Relaxed structures: Ti6VSiC4

Biaxial strain was applied to Ti6VSiC4 in the (10-10) plane. Positive strain is tensile. Indices refer to the conventional cell of the ordered crystal (P-6m2). The atoms and the rest of the lattice relaxed, so that the only stress is the imposed one.

Ti6VSiC4 (P-6m2), +1% biaxial strain in the (10-10) plane, spin-polarized, relaxed in PBEsol (VASP):
{"group": "Amm2", "cell": {"a": 18.333, "b": 3.042, "c": 5.187}, "sites": [["C", "4c", 0.1733, 0, 0.6653], ["C", "4c", 0.3136, 0, 0.3325], ["Si", "2a", 0, 0, 0.9962], ["Ti", "4c", 0.1123, 0, 0.3311], ["Ti", "4c", 0.2435, 0, 0.9989], ["Ti", "4c", 0.3755, 0, 0.667], ["V", "2b", 0.5, 0, 0.0141]]}

Ti6VSiC4 (P-6m2), +2% biaxial strain in the (10-10) plane, spin-polarized, relaxed in PBEsol (VASP):
{"group": "Amm2", "cell": {"a": 18.514, "b": 3.072, "c": 5.159}, "sites": [["C", "4c", 0.1731, 0, 0.6639], ["C", "4c", 0.3129, 0, 0.3315], ["Si", "2a", 0, 0, 0.9926], ["Ti", "4c", 0.1126, 0, 0.3289], ["Ti", "4c", 0.243, 0, 0.9976], ["Ti", "4c", 0.3742, 0, 0.667], ["V", "2b", 0.5, 0, 0.0294]]}

Ti6VSiC4 (P-6m2), +3% biaxial strain in the (10-10) plane, spin-polarized, relaxed in PBEsol (VASP):
{"group": "Amm2", "cell": {"a": 18.696, "b": 3.102, "c": 5.133}, "sites": [["C", "4c", 0.173, 0, 0.6624], ["C", "4c", 0.3122, 0, 0.3303], ["Si", "2a", 0, 0, 0.9892], ["Ti", "4c", 0.1129, 0, 0.3266], ["Ti", "4c", 0.2426, 0, 0.9963], ["Ti", "4c", 0.373, 0, 0.6666], ["V", "2b", 0.5, 0, 0.0464]]}

Ti6VSiC4 (P-6m2), +3% biaxial strain in the (10-10) plane, other dimensions held, spin-polarized, relaxed in PBEsol (VASP):
{"group": "Amm2", "cell": {"a": 18.696, "b": 3.102, "c": 5.217}, "sites": [["C", "4c", 0.1726, 0, 0.6646], ["C", "4c", 0.3117, 0, 0.3316], ["Si", "2a", 0, 0, 0.9941], ["Ti", "4c", 0.1129, 0, 0.3299], ["Ti", "4c", 0.2421, 0, 0.9981], ["Ti", "4c", 0.3719, 0, 0.6667], ["V", "2b", 0.5, 0, 0.0241]]}
